Crystal record: Ge2SeS3 (Cm)

Ge2SeS3 was derived from SiSe2 (Ibam) by replacing Si by Ge, then replacing 75% of the Se by S in an ordered pattern.

How was it computed?
The geometry is from PBE+D3(BJ) (VASP, 500 eV cutoff) under symmetry constraints. Single-point runs followed with the hybrid B3LYP (VASP) and r2SCAN+D3(BJ) (GPAW).

Computing times, on virtual CPUs of a shared server
Method | k-points | One run
PBE+D3(BJ) (VASP) | 6×6×6 | not given
r2SCAN+D3(BJ) (GPAW) | 6×6×6 | 3.1 min on 2 CPUs
B3LYP (VASP) | 3×3×3 | not given
One run is the wall time to compute the 6-atom cell from scratch, at fixed geometry with those k-points, plus any analysis of its bands, orbitals and charges, which differs between methods.

The B3LYP k-mesh misses a band edge, which was reached by a step of 0.40 eV along the PBE+D3(BJ) bands. The formation energy's elemental references include the S8 molecule.

Where are the atoms?
The crystal is monoclinic (Cm). Its primitive cell in JSON:
{"lattice_angstrom": [[-2.8941, 4.511, 2.9667], [2.8941, -4.511, 2.9667], [2.9375, 4.5441, -2.9667]], "species": ["Ge", "Ge", "S", "S", "S", "Se"], "fractional": [[0.2487, 0.7509, 0.5035], [0.7526, 0.2548, 0.5035], [0.1307, 0.2908, 0.4215], [0.6258, 0.2138, 0.8396], [0.8764, 0.7227, 0.5991], [0.3658, 0.767, 0.1328]]}

What does the calculation predict?
Property | Method and value
Band gap (eV) | PBE+D3(BJ) gives 1.38, B3LYP gives 2.78, r2SCAN+D3(BJ) gives 1.65
Formation energy (eV/atom) | PBE+D3(BJ) gives −0.326
Volume per atom (Å³) | PBE+D3(BJ) gives 26.11
Harmonic-mean electron mass (m_e) | PBE+D3(BJ) gives 0.560

In PBE+D3(BJ) the gap is indirect; the valence edge is mainly S p and Se p; the conduction edge is mainly Ge s and S p.

What is known of its stability?
Its PBE+D3(BJ) energy of mixing from GeSe2 and GeS2 in the Ibam structure is +3 meV/atom.